Hexagonal MoMn6Co from first principles

This crystal was derived from MoRe6Co (P-6m2; itself made from MoRe3 by substitution) by replacing Re by Mn.

Method
VASP relaxed the cell in PBEsol, with PBE PAW potentials (Mn_pv, Co, Mo_sv), a 500 eV cutoff, Gaussian smearing of 0.1 eV. A copy was also relaxed with the machine-learned potential MACE-MPA-0.

Computing times, on virtual CPUs of a shared server
Method | k-points | One run
PBEsol (VASP) | 8×8×8 | 1.9 min on 4 CPUs
MACE-MPA-0 | n/a | under 1 s on 1 CPU
One run is the wall time to compute the 8-atom cell from scratch, at fixed geometry with those k-points, plus any analysis of its bands, orbitals and charges, which differs between methods.

The properties listed below are for a state with no moment on Co or Mn. The formation energy's elemental references include antiferromagnetic fcc Mn. The density of states is a broadened average over interpolated bands, and can be 20% or more from the value at the Fermi level itself.

Structure
Hexagonal, P-6m2 (No. 187), with a = 5.013 Å, c = 4.025 Å
Co 1a (0, 0, 0)
Mo 1f (2/3, 1/3, 1/2)
Mn 3j (0.0192, 0.5096, 0), 3k (0.1651, 0.3301, 1/2)

Properties
Property | PBEsol | MACE-MPA-0
Formation energy (eV/atom) | 0.073 | 0.053
Volume per atom (Å³) | 10.95 | 11.52
Bulk modulus (GPa) | n/a | 145
Density of states at E_F (states/eV per atom) | 1.35 | n/a

It has no band gap in PBEsol, and the states at the Fermi level are mainly Mn d.

Stability
At 0 K, MACE-MPA-0 finds no imaginary vibration in a supercell of 64 atoms. In PBEsol it is unstable against its elements.